Orthorhombic HfNbO4 from first principles

This crystal was built from HfTiO4 (Pmn21; itself made from TiO2 by substitution) by replacing Ti by Nb.

Structure relaxed by PBEsol in the program VASP. Relaxed separately: the machine-learned potential MACE-MPA-0.

Computing times, on virtual CPUs of a shared server
Method | k-points | One run
PBEsol (VASP) | 8×5×3 | 3.5 min on 2 CPUs
r2SCAN (VASP) | 8×5×3 | 5 min on 4 CPUs
MACE-MPA-0 | n/a | under 1 s on 1 CPU
One run is the wall time to compute the 12-atom cell from scratch, at fixed geometry with those k-points, plus any analysis of its bands, orbitals and charges, which differs between methods.

The relaxed crystal lies within 0.1 Å of the higher symmetry Imm2. In a test of crystals so near a higher symmetry, about one in twenty had stopped over 1 meV per atom short of its minimum. The density of states is a broadened average over interpolated bands, and can be 20% or more from the value at the Fermi level itself.

Orthorhombic, Pmn21 (No. 31), with a = 3.970 Å, b = 6.323 Å, c = 9.472 Å
O 2a (0, 0.250, 0.080), 2a (0, 0.004, 0.751), 2a (0, 0.494, 0.750), 2a (0, 0.750, 0.417)
Nb 2a (0, 0.249, 0.865)
Hf 2a (0, 0.749, 0.637)

Method | Formation energy (eV/atom) | Volume per atom (Å³) | Bulk modulus (GPa) | Density of states within 0.4 eV of E_F (states/eV per atom)
PBEsol | −2.902 | 19.81 | n/a | 0.49
MACE-MPA-0 | −3.020 | 20.55 | 87 | n/a

It has no band gap in PBEsol, and the states at the Fermi level are mainly Nb d.

At 0 K, MACE-MPA-0 finds no imaginary vibration in a supercell of 48 atoms.